Relaxed structures: Sn3SSe5

One point defect at a time was put into Sn3SSe5: Sn vacancy; H interstitial. The perfect cell has 27 atoms. Its lattice was held, and the atoms relaxed.

Sn3SSe5 (P31m), relaxed in LDA (CP2K):
{"group": "P31m", "cell": {"a": 6.543, "c": 5.86}, "sites": [["S", "1a", 0, 0, 0.753], ["Se", "2b", "1/3", "2/3", 0.7284], ["Se", "3c", 0, 0.6667, 0.2659], ["Sn", "3c", 0, 0.3297, 0.9975]]}

A neutral Sn vacancy in Sn3SSe5 (P31m), 27-atom cell, relaxed in r2SCAN+D3(BJ) (VASP) (doubtful: the cell, or its vacuum, may be too small for this result):
26
Lattice="6.577 0 6.1866 -3.2885 5.6958 6.1866 -3.2885 -5.6958 6.1866" pbc="T T T"
S -0.103 -0.178 5.584
Sn 2.133 0.055 6.638
Sn -1.019 1.875 6.638
Se -2.005 -3.473 6.849
Se 4.606 0.121 7.745
Se -2.198 4.05 7.745
Se 1.254 2.172 8.095
Se 1.352 -1.824 8.434
Se -2.255 0.259 8.434
Se 3 -1.948 10.159
Se -3.187 1.625 10.159
S -0.019 -0.033 10.825
Se -0.215 -3.94 10.858
Se -3.304 -2.156 10.858
Se 3.474 1.818 10.952
Se -0.163 3.918 10.952
Sn 2.214 -3.897 12.003
Sn -4.482 -0.032 12.003
Sn 2.102 -0.029 12.174
Sn -1.076 1.805 12.174
Sn -1.086 -1.882 12.375
Sn 2.186 3.786 12.381
Se 1.271 -1.93 13.753
Se -2.307 0.135 13.753
Se 1.045 1.811 13.834
S -0.135 -0.234 16.851

A neutral Sn vacancy in Sn3SSe5 (P31m), 27-atom cell, relaxed in rev-vdW-DF2 (VASP) (doubtful: the cell, or its vacuum, may be too small for this result):
26
Lattice="6.6425 0 6.061 -3.3212 5.7526 6.061 -3.3212 -5.7526 6.061" pbc="T T T"
S -0.107 -0.186 5.366
Sn 2.154 0.07 6.435
Sn -1.016 1.901 6.435
Se -2.012 -3.484 6.734
Se 4.643 0.123 7.65
Se -2.215 4.083 7.65
Se 1.251 2.167 7.952
Se 1.314 -1.852 8.228
Se -2.261 0.212 8.228
Se 3.036 -1.973 9.932
Se -3.227 1.643 9.932
Se -0.215 -3.967 10.546
Se -3.328 -2.17 10.546
S 0.015 0.026 10.618
Se 3.486 1.861 10.675
Se -0.132 3.949 10.675
Sn 2.231 -3.943 11.766
Sn -4.53 -0.039 11.766
Sn 2.166 -0.019 12.035
Sn -1.099 1.866 12.035
Sn -1.088 -1.884 12.099
Sn 2.21 3.828 12.149
Se 1.24 -1.999 13.55
Se -2.351 0.075 13.55
Se 1.061 1.838 13.681
S -0.134 -0.231 16.466

A neutral Sn vacancy in Sn3SSe5 (P31m), 27-atom cell, relaxed in LDA (CP2K) (doubtful: the cell, or its vacuum, may be too small for this result):
26
Lattice="6.543 0 5.8602 -3.2715 5.6664 5.8602 -3.2715 -5.6664 5.8602" pbc="T T T"
S -0.108 -0.187 5.145
Sn 2.125 0.068 6.184
Sn -1.004 1.875 6.184
Se -1.977 -3.425 6.53
Se 4.557 0.108 7.417
Se -2.185 4 7.417
Se 1.218 2.11 7.687
Se 1.276 -1.821 7.933
Se -2.215 0.194 7.933
Se 3.001 -1.951 9.618
Se -3.19 1.624 9.618
Se -0.197 -3.894 10.165
Se -3.274 -2.118 10.165
S 0.021 0.037 10.255
Se 3.417 1.834 10.293
Se -0.12 3.877 10.293
Sn 2.194 -3.875 11.4
Sn -4.452 -0.037 11.4
Sn -1.072 -1.857 11.694
Sn 2.145 -0.013 11.672
Sn -1.083 1.851 11.672
Sn 2.177 3.77 11.743
Se 1.206 -1.975 13.133
Se -2.313 0.056 13.133
Se 1.052 1.822 13.273
S -0.121 -0.209 15.907

A neutral H interstitial in Sn3SSe5 (P31m), 27-atom cell, relaxed in r2SCAN+D3(BJ) (VASP):
28
Lattice="6.577 0 6.1866 -3.2885 5.6958 6.1866 -3.2885 -5.6958 6.1866" pbc="T T T"
S -0.017 0.029 4.78
Sn -1.13 -1.842 6.194
Sn 2.161 0.058 6.194
Sn -1.103 1.91 6.203
Se -2.197 -3.775 7.787
Se -2.188 0.034 7.822
Se 4.368 0.015 7.787
Se 1.065 1.912 7.822
Se -2.207 3.822 7.786
Se 1.03 -1.785 7.856
H 0.388 -0.672 9.796
Se 0 -3.785 10.787
Se -3.294 -1.884 10.801
Se 3.277 -1.893 10.787
Se -3.302 1.946 10.818
Se 3.279 1.91 10.801
Se -0.034 3.833 10.818
S 0.014 -0.024 10.938
Sn 2.205 -3.819 12.388
Sn -1.114 -1.931 12.417
Sn -4.425 0.02 12.377
Sn 2.229 -0.001 12.417
Sn 2.196 3.842 12.377
Sn -1.192 2.065 12.531
Se 1.093 -1.892 13.962
Se -2.179 0.002 13.951
Se 1.088 1.888 13.951
S -0.009 0.016 17.124

A neutral H interstitial in Sn3SSe5 (P31m), 27-atom cell, relaxed in rev-vdW-DF2 (VASP):
28
Lattice="6.6425 0 6.061 -3.3212 5.7526 6.061 -3.3212 -5.7526 6.061" pbc="T T T"
S -0.02 0.034 4.609
Sn -1.142 -1.857 6.05
Sn 2.179 0.06 6.05
Sn -1.113 1.927 6.073
Se -2.212 -3.811 7.688
Se 1.045 -1.81 7.732
Se -2.198 0.029 7.729
Se 4.406 0.01 7.688
Se 1.073 1.918 7.729
Se -2.229 3.861 7.693
H 0.381 -0.66 9.542
Se 0 -3.813 10.504
Se -3.317 -1.899 10.526
Se 3.302 -1.907 10.504
Se 3.303 1.923 10.526
Se -3.328 1.957 10.528
Se -0.031 3.86 10.528
S 0.007 -0.011 10.703
Sn 2.229 -3.861 12.14
Sn -4.473 0.017 12.128
Sn 2.221 3.882 12.128
Sn -1.121 -1.953 12.188
Sn 2.252 -0.005 12.188
Sn -1.202 2.081 12.265
Se -2.198 0.019 13.736
Se 1.082 1.913 13.736
Se 1.108 -1.919 13.763
S -0.007 0.012 16.722

A neutral H interstitial in Sn3SSe5 (P31m), 27-atom cell, relaxed in LDA (CP2K):
28
Lattice="6.543 0 5.8602 -3.2715 5.6664 5.8602 -3.2715 -5.6664 5.8602" pbc="T T T"
S -0.02 0.035 4.43
Sn -1.128 -1.83 5.852
Sn 2.149 0.062 5.852
Sn -1.099 1.904 5.875
Se -2.179 -3.75 7.46
Se 1.032 -1.788 7.485
Se -2.165 0.03 7.495
Se 4.337 0.012 7.46
Se 1.056 1.89 7.495
Se -2.197 3.806 7.466
H 0.403 -0.699 9.16
Se -0.002 -3.751 10.142
Se 3.249 -1.874 10.142
Se -3.267 -1.865 10.159
Se -3.286 1.928 10.156
Se 3.249 1.897 10.159
Se -0.027 3.81 10.156
S 0.014 -0.024 10.33
Sn 2.191 -3.796 11.748
Sn -4.406 0.02 11.733
Sn 2.186 3.825 11.733
Sn -1.106 -1.917 11.79
Sn 2.213 -0.001 11.79
Sn -1.172 2.029 11.838
Se 1.088 -1.885 13.339
Se -2.169 0.024 13.308
Se 1.064 1.89 13.308
S -0.009 0.016 16.146
